Relaxed structures: HfTiZnGa

One point defect at a time was put into HfTiZnGa: Zn-on-Ti antisite; Ti-on-Ga antisite; Hf vacancy. The perfect cell has 32 atoms. Its lattice was held, and the atoms relaxed.

HfTiZnGa (I-4m2), relaxed in r2SCAN+D3(BJ)+SOC (our DFT code):
{"group": "I-4m2", "cell": {"a": 4.115, "c": 7.691}, "sites": [["Ga", "2d", 0, 0.5, 0.75], ["Hf", "2a", 0, 0, 0], ["Ti", "2b", 0, 0, 0.5], ["Zn", "2c", 0, 0.5, 0.25]]}

A neutral Zn-on-Ti antisite in HfTiZnGa (I-4m2), 32-atom cell, relaxed in r2SCAN (our DFT code):
{"group": "I-4m2", "cell": {"a": 8.286, "c": 15.473}, "sites": [["Ga", "8i", 0, 0.2496, 0.1233], ["Ga", "8i", 0, 0.251, 0.6265], ["Hf", "2c", 0, 0.5, 0.25], ["Hf", "2d", 0, 0.5, 0.75], ["Hf", "4e", 0, 0, 0.2477], ["Hf", "8g", 0.2436, 0.2436, 0.5], ["Ti", "2a", 0, 0, 0], ["Ti", "4f", 0, 0.5, 0.5006], ["Ti", "8h", 0.2496, 0.2504, 0.75], ["Zn", "2b", 0, 0, 0.5], ["Zn", "8i", 0, 0.2487, 0.8765], ["Zn", "8i", 0, 0.2488, 0.3736]]}

A neutral Zn-on-Ti antisite in HfTiZnGa (I-4m2), 32-atom cell, relaxed in PBEsol (VASP):
{"group": "I-4m2", "cell": {"a": 8.197, "c": 15.43}, "sites": [["Ga", "8i", 0, 0.2499, 0.1234], ["Ga", "8i", 0, 0.2506, 0.6264], ["Hf", "2c", 0, 0.5, 0.25], ["Hf", "2d", 0, 0.5, 0.75], ["Hf", "4e", 0, 0, 0.2475], ["Hf", "8g", 0.2439, 0.2439, 0.5], ["Ti", "2a", 0, 0, 0], ["Ti", "4f", 0, 0.5, 0.5008], ["Ti", "8h", 0.2497, 0.2503, 0.75], ["Zn", "2b", 0, 0, 0.5], ["Zn", "8i", 0, 0.2485, 0.3737], ["Zn", "8i", 0, 0.2488, 0.8764]]}

A neutral Zn-on-Ti antisite in HfTiZnGa (I-4m2), 32-atom cell, relaxed in r2SCAN+D3(BJ)+SOC (our DFT code):
{"group": "I-4m2", "cell": {"a": 8.23, "c": 15.383}, "sites": [["Ga", "8i", 0, 0.2497, 0.1233], ["Ga", "8i", 0, 0.2506, 0.6264], ["Hf", "2c", 0, 0.5, 0.25], ["Hf", "2d", 0, 0.5, 0.75], ["Hf", "4e", 0, 0, 0.2476], ["Hf", "8g", 0.2437, 0.2437, 0.5], ["Ti", "2a", 0, 0, 0], ["Ti", "4f", 0, 0.5, 0.5007], ["Ti", "8h", 0.2496, 0.2504, 0.75], ["Zn", "2b", 0, 0, 0.5], ["Zn", "8i", 0, 0.2485, 0.3737], ["Zn", "8i", 0, 0.2488, 0.8765]]}

A neutral Ti-on-Ga antisite in HfTiZnGa (I-4m2), 32-atom cell, relaxed in r2SCAN (our DFT code):
{"group": "I-4m2", "cell": {"a": 8.286, "c": 15.473}, "sites": [["Ga", "2c", 0, 0.5, 0.25], ["Ga", "4e", 0, 0, 0.25], ["Ga", "8g", 0.2492, 0.2492, 0.5], ["Hf", "8i", 0, 0.248, 0.8757], ["Hf", "8i", 0, 0.2516, 0.3753], ["Ti", "2d", 0, 0.5, 0.75], ["Ti", "8i", 0, 0.2467, 0.6248], ["Ti", "8i", 0, 0.251, 0.1241], ["Zn", "2a", 0, 0, 0], ["Zn", "2b", 0, 0, 0.5], ["Zn", "4f", 0, 0.5, 0.5019], ["Zn", "8h", 0.2472, 0.2528, 0.75]]}

A neutral Ti-on-Ga antisite in HfTiZnGa (I-4m2), 32-atom cell, relaxed in PBEsol (VASP):
{"group": "I-4m2", "cell": {"a": 8.197, "c": 15.43}, "sites": [["Ga", "2c", 0, 0.5, 0.25], ["Ga", "4e", 0, 0, 0.2499], ["Ga", "8g", 0.2493, 0.2493, 0.5], ["Hf", "8i", 0, 0.2491, 0.8753], ["Hf", "8i", 0, 0.2515, 0.3754], ["Ti", "2d", 0, 0.5, 0.75], ["Ti", "8i", 0, 0.2474, 0.625], ["Ti", "8i", 0, 0.2508, 0.1242], ["Zn", "2a", 0, 0, 0], ["Zn", "2b", 0, 0, 0.5], ["Zn", "4f", 0, 0.5, 0.5013], ["Zn", "8h", 0.2482, 0.2518, 0.75]]}

A neutral Ti-on-Ga antisite in HfTiZnGa (I-4m2), 32-atom cell, relaxed in r2SCAN+D3(BJ)+SOC (our DFT code):
{"group": "I-4m2", "cell": {"a": 8.23, "c": 15.383}, "sites": [["Ga", "2c", 0, 0.5, 0.25], ["Ga", "4e", 0, 0, 0.25], ["Ga", "8g", 0.2493, 0.2493, 0.5], ["Hf", "8i", 0, 0.2482, 0.8755], ["Hf", "8i", 0, 0.2517, 0.3754], ["Ti", "2d", 0, 0.5, 0.75], ["Ti", "8i", 0, 0.2466, 0.6248], ["Ti", "8i", 0, 0.2508, 0.1241], ["Zn", "2a", 0, 0, 0], ["Zn", "2b", 0, 0, 0.5], ["Zn", "4f", 0, 0.5, 0.5019], ["Zn", "8h", 0.2477, 0.2523, 0.75]]}

A neutral Hf vacancy in HfTiZnGa (I-4m2), 32-atom cell, relaxed in r2SCAN (our DFT code):
{"group": "I-4m2", "cell": {"a": 8.286, "c": 15.473}, "sites": [["Ga", "8i", 0, 0.2403, 0.8783], ["Ga", "8i", 0, 0.2497, 0.3759], ["Hf", "2b", 0, 0, 0.5], ["Hf", "4f", 0, 0.5, 0.5003], ["Hf", "8h", 0.2494, 0.2506, 0.75], ["Ti", "2c", 0, 0.5, 0.25], ["Ti", "2d", 0, 0.5, 0.75], ["Ti", "4e", 0, 0, 0.2517], ["Ti", "8g", 0.2437, 0.2437, 0], ["Zn", "8i", 0, 0.2398, 0.1224], ["Zn", "8i", 0, 0.2496, 0.6243]]}

A neutral Hf vacancy in HfTiZnGa (I-4m2), 32-atom cell, relaxed in PBEsol (VASP):
{"group": "I-4m2", "cell": {"a": 8.197, "c": 15.43}, "sites": [["Ga", "8i", 0, 0.2386, 0.8786], ["Ga", "8i", 0, 0.2499, 0.3759], ["Hf", "2b", 0, 0, 0.5], ["Hf", "4f", 0, 0.5, 0.5006], ["Hf", "8h", 0.2495, 0.2505, 0.75], ["Ti", "2c", 0, 0.5, 0.25], ["Ti", "2d", 0, 0.5, 0.75], ["Ti", "4e", 0, 0, 0.2522], ["Ti", "8g", 0.2443, 0.2443, 0], ["Zn", "8i", 0, 0.2397, 0.1223], ["Zn", "8i", 0, 0.2497, 0.6244]]}

A neutral Hf vacancy in HfTiZnGa (I-4m2), 32-atom cell, relaxed in r2SCAN+D3(BJ)+SOC (our DFT code):
{"group": "I-4m2", "cell": {"a": 8.23, "c": 15.383}, "sites": [["Ga", "8i", 0, 0.2396, 0.8784], ["Ga", "8i", 0, 0.2498, 0.376], ["Hf", "2b", 0, 0, 0.5], ["Hf", "4f", 0, 0.5, 0.5004], ["Hf", "8h", 0.2494, 0.2506, 0.75], ["Ti", "2c", 0, 0.5, 0.25], ["Ti", "2d", 0, 0.5, 0.75], ["Ti", "4e", 0, 0, 0.2519], ["Ti", "8g", 0.2435, 0.2435, 0], ["Zn", "8i", 0, 0.2394, 0.1223], ["Zn", "8i", 0, 0.2497, 0.6242]]}
